Trigonal ZrTiV3Ni from first principles

This crystal was built from Zr2V3Ir (R-3m) by replacing 50% of the Zr by Ti in an ordered pattern, then replacing Ir by Ni.

The DFT code relaxed the cell in r2SCAN, with the DFT code's soft PAW datasets, plane waves to 500 eV, Gaussian smearing of 0.1 eV. A copy was also relaxed with the hybrid HSE06, PBEsol and the machine-learned potential PET-OMat-S.

Computing times, on virtual CPUs of a shared AMD EPYC server
Method | k-points | One run
r2SCAN | 9×9×9 | 84 s on 1 CPU
PBEsol | 9×9×9 | 84 s on 1 CPU
r2SCAN+rVV10 | 9×9×9 | 52 s on 1 CPU
HSE03 | 7×7×7 | 2 min on 4 CPUs
HSE06 | 7×7×7 | 89 s on 4 CPUs
PET-OMat-S | n/a | 1.1 s on 1 CPU
One run is the wall time to compute the 6-atom cell from scratch, at fixed geometry with those k-points, plus any analysis of its bands, orbitals and charges, which differs between methods.

The properties listed below are for a state with no moment on Ni. HSE06 tends to make a metal's bands too wide and its moments too large, so a GGA is often nearer to measurement. The density of states is a broadened average over interpolated bands, and can be 20% or more from the value at the Fermi level itself.

The crystal is trigonal (R3m). Its primitive cell in POSCAR format:
ZrTiV3Ni
1.0
2.4765 -1.4298 -4.231
-2.4765 -1.4298 -4.231
0 2.8597 -4.231
V Ti Zr Ni
3 1 1 1
Direct
0.0002 0.0002 0.5022
0.0002 0.5022 0.0002
0.5022 0.0002 0.0002
0.625 0.625 0.625
0.3715 0.3715 0.3715
0.0008 0.0008 0.0008

At 0 K, PET-OMat-S finds no imaginary vibration in a supercell of 48 atoms.

Formation energy (eV/atom): r2SCAN gives −0.123, HSE06 gives −0.085, PBEsol gives −0.140, PET-OMat-S gives −0.121
Volume per atom (Å³): r2SCAN gives 14.98, HSE06 gives 14.80, PBEsol gives 14.61, PET-OMat-S gives 15.15
Bulk modulus (GPa): PET-OMat-S gives 143
Density of states at E_F (states/eV per atom): r2SCAN gives 0.92, HSE06 gives 0.62, PBEsol gives 1.01

It has no band gap in r2SCAN. It has none in HSE03 or HSE06 either.